Relaxed structures: SiGeO4

Films of SiGeO4 with (100) faces were cut to different thicknesses. Each has the bulk's composition, and bare surfaces. Indices refer to the conventional cell of the ordered crystal (P21). The in-plane lattice was held at the bulk's, and all atoms relaxed.

The (100) surface of SiGeO4 (P21), 4.4 Å film, relaxed in PBEsol (GPAW) (doubtful):
12
Lattice="8.4554 0 0 0 5.0976 0 0 0 16.0354" pbc="T T F"
O 0.556 1.653 6.849
O 3.846 0.781 6.896
O 6.385 2.405 7.093
Si 7.9 2.548 7.73
Ge 4.863 1.957 7.817
O 8.158 4.139 7.828
Ge 0.635 0.471 8.218
O 3.931 3.386 8.207
Si 3.672 4.977 8.305
O 2.157 0.023 8.942
O 8.073 1.647 9.139
O 4.783 0.775 9.186
